Relaxed structures: PdNi2AgSn2

In PdNi2AgSn2, a fraction x of the Ag atoms was replaced by Au. Every composition used one cell of 12 atoms with 2 of these sites, and the atoms and the lattice relaxed.

PdNi2AgSn2 (Cmmm), relaxed in HSE12s (our DFT code):
{"group": "Cmmm", "cell": {"a": 5.69, "b": 9.228, "c": 4.075}, "sites": [["Ag", "2b", 0, 0.5, 0], ["Ni", "4e", 0.25, 0.25, 0], ["Pd", "2a", 0, 0, 0], ["Sn", "4j", 0, 0.1871, 0.5]]}

PdNi2AgSn2 (Cmmm), relaxed in HSE06 (our DFT code):
{"group": "Cmmm", "cell": {"a": 5.579, "b": 9.302, "c": 4.135}, "sites": [["Ag", "2b", 0, 0.5, 0], ["Ni", "4e", 0.25, 0.25, 0], ["Pd", "2a", 0, 0, 0], ["Sn", "4j", 0, 0.1828, 0.5]]}

Pd2Ni4AgAuSn4 (Immm), relaxed in PBEsol (our DFT code):
{"group": "Immm", "cell": {"a": 5.45, "b": 8.437, "c": 9.118}, "sites": [["Ag", "2c", 0, 0, 0.5], ["Au", "2b", 0, 0.5, 0.5], ["Ni", "8m", 0.2487, 0.5, 0.2526], ["Pd", "2a", 0, 0, 0], ["Pd", "2d", 0, 0.5, 0], ["Sn", "8l", 0, 0.2506, 0.1809]]}

Pd2Ni4AgAuSn4 (Immm), relaxed in BEEF-vdW (VASP):
{"group": "Immm", "cell": {"a": 5.626, "b": 8.573, "c": 9.363}, "sites": [["Ag", "2c", 0, 0, 0.5], ["Au", "2b", 0, 0.5, 0.5], ["Ni", "8m", 0.2484, 0.5, 0.2528], ["Pd", "2a", 0, 0, 0], ["Pd", "2d", 0, 0.5, 0], ["Sn", "8l", 0, 0.2504, 0.1827]]}

Pd2Ni4AgAuSn4 (Immm), relaxed in HSE12s (our DFT code):
{"group": "Immm", "cell": {"a": 5.731, "b": 8.176, "c": 9.081}, "sites": [["Ag", "2c", 0, 0, 0.5], ["Au", "2b", 0, 0.5, 0.5], ["Ni", "8m", 0.2487, 0.5, 0.2527], ["Pd", "2a", 0, 0, 0], ["Pd", "2d", 0, 0.5, 0], ["Sn", "8l", 0, 0.2504, 0.1904]]}

Pd2Ni4AgAuSn4 (Immm), relaxed in HSE06 (our DFT code):
{"group": "Immm", "cell": {"a": 5.694, "b": 8.254, "c": 9.09}, "sites": [["Ag", "2c", 0, 0, 0.5], ["Au", "2b", 0, 0.5, 0.5], ["Ni", "8m", 0.2486, 0.5, 0.2528], ["Pd", "2a", 0, 0, 0], ["Pd", "2d", 0, 0.5, 0], ["Sn", "8l", 0, 0.2504, 0.1888]]}

PdNi2AuSn2 (Cmmm), relaxed in r2SCAN (our DFT code):
{"group": "Cmmm", "cell": {"a": 5.504, "b": 9.122, "c": 4.24}, "sites": [["Au", "2b", 0, 0.5, 0], ["Ni", "4e", 0.25, 0.25, 0], ["Pd", "2a", 0, 0, 0], ["Sn", "4j", 0, 0.1822, 0.5]]}

PdNi2AuSn2 (Cmmm), relaxed in PBEsol (our DFT code):
{"group": "Cmmm", "cell": {"a": 5.464, "b": 9.043, "c": 4.233}, "sites": [["Au", "2b", 0, 0.5, 0], ["Ni", "4e", 0.25, 0.25, 0], ["Pd", "2a", 0, 0, 0], ["Sn", "4j", 0, 0.1819, 0.5]]}

PdNi2AuSn2 (Cmmm), relaxed in BEEF-vdW (VASP):
{"group": "Cmmm", "cell": {"a": 5.669, "b": 9.242, "c": 4.297}, "sites": [["Au", "2b", 0, 0.5, 0], ["Ni", "4e", 0.25, 0.25, 0], ["Pd", "2a", 0, 0, 0], ["Sn", "4j", 0, 0.185, 0.5]]}

PdNi2AuSn2 (Cmmm), relaxed in HSE06 (our DFT code):
{"group": "Cmmm", "cell": {"a": 5.746, "b": 8.941, "c": 4.135}, "sites": [["Au", "2b", 0, 0.5, 0], ["Ni", "4e", 0.25, 0.25, 0], ["Pd", "2a", 0, 0, 0], ["Sn", "4j", 0, 0.1923, 0.5]]}
